Relaxed structures: TiO

In TiO, one Ti atom in 18 (6-fold site) was replaced by La or Gd. All runs used one cell of 36 atoms, in which the atoms and the lattice relaxed.

TiO (P-62m), relaxed in PBEsol:
{"group": "P-62m", "cell": {"a": 4.957, "c": 2.838}, "sites": [["O", "3f", 0, 0.6052, 0], ["Ti", "1a", 0, 0, 0], ["Ti", "2d", "1/3", "2/3", 0.5]]}

La substituting for Ti (6-fold site) in TiO (P-62m), 1 in 18, relaxed in PBEsol:
{"group": "R3", "cell": {"a": 8.703, "c": 17.414}, "sites": [["La", "3a", 0, 0, 0.7498], ["O", "9b", 0.0701, 0.8678, 0.4989], ["O", "9b", 0.0702, 0.8697, 0.3342], ["O", "9b", 0.0708, 0.8711, 0.1672], ["O", "9b", 0.0731, 0.8707, 0.0003], ["O", "9b", 0.0761, 0.8591, 0.657], ["O", "9b", 0.0788, 0.8611, 0.8424], ["Ti", "3a", 0, 0, 0.0837], ["Ti", "3a", 0, 0, 0.2507], ["Ti", "3a", 0, 0, 0.4166], ["Ti", "3a", 0, 0, 0.5789], ["Ti", "3a", 0, 0, 0.9204], ["Ti", "9b", 0.004, 0.3347, 0.9987], ["Ti", "9b", 0.0052, 0.334, 0.1679], ["Ti", "9b", 0.0055, 0.6671, 0.9168], ["Ti", "9b", 0.0083, 0.6744, 0.0833]]}

Gd substituting for Ti (6-fold site) in TiO (P-62m), 1 in 18, spin-polarized, relaxed in PBEsol:
{"group": "R3", "cell": {"a": 8.662, "c": 17.26}, "sites": [["Gd", "3a", 0, 0, 0.7498], ["O", "9b", 0.0702, 0.8681, 0.4993], ["O", "9b", 0.0703, 0.8694, 0.3339], ["O", "9b", 0.0711, 0.8705, 0.1671], ["O", "9b", 0.0724, 0.8702, 0.0001], ["O", "9b", 0.0735, 0.8613, 0.6602], ["O", "9b", 0.0752, 0.8625, 0.8393], ["Ti", "3a", 0, 0, 0.0836], ["Ti", "3a", 0, 0, 0.2505], ["Ti", "3a", 0, 0, 0.4166], ["Ti", "3a", 0, 0, 0.5805], ["Ti", "3a", 0, 0, 0.919], ["Ti", "9b", 0.0021, 0.3341, 0.9994], ["Ti", "9b", 0.0029, 0.3338, 0.1673], ["Ti", "9b", 0.0034, 0.667, 0.9167], ["Ti", "9b", 0.0057, 0.6719, 0.0833]]}
